Relaxed structures: LaPd4ZnAl2

In LaPd4ZnAl2, one Zn atom in 4 was replaced by Ga, Cd or In. All runs used one cell of 32 atoms, in which the atoms and the lattice relaxed.

LaPd4ZnAl2 (R-3m), relaxed in r2SCAN (VASP):
{"group": "R-3m", "cell": {"a": 4.269, "c": 26.73}, "sites": [["Al", "6c", 0, 0, 0.2336], ["La", "3a", 0, 0, 0], ["Pd", "6c", 0, 0, 0.1336], ["Pd", "6c", 0, 0, 0.4055], ["Zn", "3b", 0, 0, 0.5]]}

LaPd4ZnAl2 (R-3m), relaxed in PBEsol (VASP):
{"group": "R-3m", "cell": {"a": 4.249, "c": 26.354}, "sites": [["Al", "6c", 0, 0, 0.2345], ["La", "3a", 0, 0, 0], ["Pd", "6c", 0, 0, 0.133], ["Pd", "6c", 0, 0, 0.4046], ["Zn", "3b", 0, 0, 0.5]]}

Ga substituting for Zn in LaPd4ZnAl2 (R-3m), 1 in 4, relaxed in r2SCAN (VASP):
{"group": "R-3m", "cell": {"a": 8.543, "c": 26.791}, "sites": [["Al", "6c", 0, 0, 0.2338], ["Al", "18h", 0.0021, 0.501, 0.7655], ["Ga", "3b", 0, 0, 0.5], ["La", "3a", 0, 0, 0], ["La", "9e", 0, 0.5, 0], ["Pd", "6c", 0, 0, 0.1341], ["Pd", "6c", 0, 0, 0.406], ["Pd", "18h", 0.0008, 0.5004, 0.4058], ["Pd", "18h", 0.0018, 0.5009, 0.134], ["Zn", "9d", 0, 0.5, 0.5]]}

Ga substituting for Zn in LaPd4ZnAl2 (R-3m), 1 in 4, relaxed in PBEsol (VASP):
{"group": "R-3m", "cell": {"a": 8.504, "c": 26.404}, "sites": [["Al", "6c", 0, 0, 0.2346], ["Al", "18h", 0.0022, 0.5011, 0.7645], ["Ga", "3b", 0, 0, 0.5], ["La", "3a", 0, 0, 0], ["La", "9e", 0, 0.5, 0], ["Pd", "6c", 0, 0, 0.1334], ["Pd", "6c", 0, 0, 0.405], ["Pd", "18h", 0.0008, 0.5004, 0.4048], ["Pd", "18h", 0.0018, 0.5009, 0.1334], ["Zn", "9d", 0, 0.5, 0.5]]}

Cd substituting for Zn in LaPd4ZnAl2 (R-3m), 1 in 4, relaxed in r2SCAN (VASP):
{"group": "R-3m", "cell": {"a": 8.58, "c": 26.812}, "sites": [["Al", "6c", 0, 0, 0.265], ["Al", "18h", 0.0011, 0.5006, 0.2662], ["Cd", "3a", 0, 0, 0], ["La", "3b", 0, 0, 0.5], ["La", "9d", 0, 0.5, 0.5], ["Pd", "6c", 0, 0, 0.0984], ["Pd", "6c", 0, 0, 0.3663], ["Pd", "18h", 0.0018, 0.5009, 0.0945], ["Pd", "18h", 0.0084, 0.5042, 0.3681], ["Zn", "9e", 0, 0.5, 0]]}

Cd substituting for Zn in LaPd4ZnAl2 (R-3m), 1 in 4, relaxed in PBEsol (VASP):
{"group": "R-3m", "cell": {"a": 8.538, "c": 26.425}, "sites": [["Al", "6c", 0, 0, 0.2361], ["Al", "18h", 0.0007, 0.5003, 0.7656], ["Cd", "3b", 0, 0, 0.5], ["La", "3a", 0, 0, 0], ["La", "9e", 0, 0.5, 0], ["Pd", "6c", 0, 0, 0.1332], ["Pd", "6c", 0, 0, 0.4006], ["Pd", "18h", 0.002, 0.501, 0.5954], ["Pd", "18h", 0.0083, 0.5042, 0.8688], ["Zn", "9d", 0, 0.5, 0.5]]}

In substituting for Zn in LaPd4ZnAl2 (R-3m), 1 in 4, relaxed in r2SCAN (VASP):
{"group": "R-3m", "cell": {"a": 8.586, "c": 26.865}, "sites": [["Al", "6c", 0, 0, 0.2352], ["Al", "18h", 0.0029, 0.5015, 0.7653], ["In", "3b", 0, 0, 0.5], ["La", "3a", 0, 0, 0], ["La", "9e", 0, 0.5, 0], ["Pd", "6c", 0, 0, 0.1342], ["Pd", "6c", 0, 0, 0.402], ["Pd", "18h", 0.001, 0.5005, 0.5942], ["Pd", "18h", 0.0067, 0.5033, 0.8677], ["Zn", "9d", 0, 0.5, 0.5]]}

In substituting for Zn in LaPd4ZnAl2 (R-3m), 1 in 4, relaxed in PBEsol (VASP):
{"group": "R-3m", "cell": {"a": 8.545, "c": 26.475}, "sites": [["Al", "6c", 0, 0, 0.2637], ["Al", "18h", 0.0027, 0.5014, 0.2645], ["In", "3a", 0, 0, 0], ["La", "3b", 0, 0, 0.5], ["La", "9d", 0, 0.5, 0.5], ["Pd", "6c", 0, 0, 0.0989], ["Pd", "6c", 0, 0, 0.3664], ["Pd", "18h", 0.0011, 0.5006, 0.0952], ["Pd", "18h", 0.0067, 0.5033, 0.3684], ["Zn", "9e", 0, 0.5, 0]]}
